Relaxed structures: PbSiGe2

Films of PbSiGe2 with (11-20) faces were cut to different thicknesses. Each has the bulk's composition, and bare surfaces. The in-plane lattice was held at the bulk's, and all atoms relaxed.

The (11-20) surface of PbSiGe2 (P3m1), 4.2 Å film, relaxed in PBEsol:
8
Lattice="6.9207 0 0 0 7.2234 0 0 0 15.0852" pbc="T T F"
Si 2.706 3.817 6.141
Ge 6.51 5.836 6.326
Ge 0.623 3.81 7.231
Pb 4.002 5.799 7.347
Pb 4.002 2.187 7.739
Ge 0.623 0.199 7.854
Ge 6.51 2.225 8.76
Si 2.706 0.205 8.944

The (11-20) surface of PbSiGe2 (P3m1), 6.3 Å film, relaxed in PBEsol:
12
Lattice="6.9207 0 0 0 7.2234 0 0 0 17.1705" pbc="T T F"
Si 2.728 3.41 6.128
Ge 6.71 6.178 6.267
Pb 4.023 5.682 6.778
Ge 0.649 4.001 7.128
Si 2.734 0.043 8.585
Ge 6.489 2.293 8.585
Pb 3.748 2.629 8.585
Ge 0.333 7.057 8.585
Ge 0.649 4.001 10.043
Pb 4.023 5.682 10.393
Ge 6.71 6.178 10.903
Si 2.728 3.41 11.042

The (11-20) surface of PbSiGe2 (P3m1), 8.3 Å film, relaxed in PBEsol:
16
Lattice="6.9207 0 0 0 7.2234 0 0 0 19.2557" pbc="T T F"
Si 2.764 3.453 6.113
Ge 6.674 6.133 6.372
Pb 4.027 5.649 6.872
Ge 0.699 3.985 7.106
Pb 3.8 2.503 8.464
Si 2.793 0.028 8.571
Ge 6.544 2.366 8.598
Ge 0.382 7.185 8.586
Ge 0.382 3.573 10.67
Si 2.793 3.639 10.685
Ge 6.544 5.977 10.657
Pb 3.8 6.114 10.792
Ge 0.699 0.374 12.15
Pb 4.027 2.037 12.383
Ge 6.674 2.522 12.884
Si 2.764 7.065 13.143

The (11-20) surface of PbSiGe2 (P3m1), 10.4 Å film, relaxed in PBEsol:
20
Lattice="6.9207 0 0 0 7.2234 0 0 0 21.341" pbc="T T F"
Si 2.772 3.412 6.095
Ge 6.688 6.129 6.387
Pb 4.021 5.635 6.812
Ge 0.727 3.983 7.12
Pb 3.815 2.51 8.446
Si 2.801 0.037 8.497
Ge 6.558 2.37 8.621
Ge 0.394 7.183 8.588
Ge 0.405 3.625 10.67
Si 2.835 3.612 10.67
Ge 6.582 6.036 10.67
Pb 3.832 6.073 10.67
Ge 6.558 2.37 12.72
Si 2.801 0.037 12.844
Ge 0.394 7.183 12.753
Pb 3.815 2.51 12.895
Ge 0.727 3.983 14.221
Pb 4.021 5.635 14.529
Ge 6.688 6.129 14.954
Si 2.772 3.412 15.246
